Relaxed structures: Ba2TaNbO6

In Ba2TaNbO6, one Ta atom in 4 was replaced by Fe or In. All runs used one cell of 40 atoms, in which the atoms and the lattice relaxed.

Fe substituting for Ta in Ba2TaNbO6 (Fm-3m), 1 in 4, spin-polarized, relaxed in r2SCAN:
{"group": "Pm-3m", "cell": {"a": 8.196}, "sites": [["Ba", "8g", 0.2454, 0.2454, 0.2454], ["Fe", "1a", 0, 0, 0], ["Nb", "1b", 0.5, 0.5, 0.5], ["Nb", "3d", 0, 0, 0.5], ["O", "6e", 0, 0, 0.2591], ["O", "6f", 0.2487, 0.5, 0.5], ["O", "12h", 0, 0.2554, 0.5], ["Ta", "3c", 0, 0.5, 0.5]]}

Fe substituting for Ta in Ba2TaNbO6 (Fm-3m), 1 in 4, spin-polarized, relaxed in PBEsol:
{"group": "Pm-3m", "cell": {"a": 8.14}, "sites": [["Ba", "8g", 0.2442, 0.2442, 0.2442], ["Fe", "1a", 0, 0, 0], ["Nb", "1b", 0.5, 0.5, 0.5], ["Nb", "3d", 0, 0, 0.5], ["O", "6e", 0, 0, 0.2585], ["O", "6f", 0.2492, 0.5, 0.5], ["O", "12h", 0, 0.2535, 0.5], ["Ta", "3c", 0, 0.5, 0.5]]}

In substituting for Ta in Ba2TaNbO6 (Fm-3m), 1 in 4, relaxed in r2SCAN:
{"group": "Pm-3m", "cell": {"a": 8.229}, "sites": [["Ba", "8g", 0.2495, 0.2495, 0.2495], ["In", "1a", 0, 0, 0], ["Nb", "1b", 0.5, 0.5, 0.5], ["Nb", "3d", 0, 0, 0.5], ["O", "6e", 0, 0, 0.2593], ["O", "6f", 0.2485, 0.5, 0.5], ["O", "12h", 0, 0.2538, 0.5], ["Ta", "3c", 0, 0.5, 0.5]]}

In substituting for Ta in Ba2TaNbO6 (Fm-3m), 1 in 4, relaxed in PBEsol:
{"group": "Pm-3m", "cell": {"a": 8.179}, "sites": [["Ba", "8g", 0.2489, 0.2489, 0.2489], ["In", "1a", 0, 0, 0], ["Nb", "1b", 0.5, 0.5, 0.5], ["Nb", "3d", 0, 0, 0.5], ["O", "6e", 0, 0, 0.2587], ["O", "6f", 0.2486, 0.5, 0.5], ["O", "12h", 0, 0.2522, 0.5], ["Ta", "3c", 0, 0.5, 0.5]]}
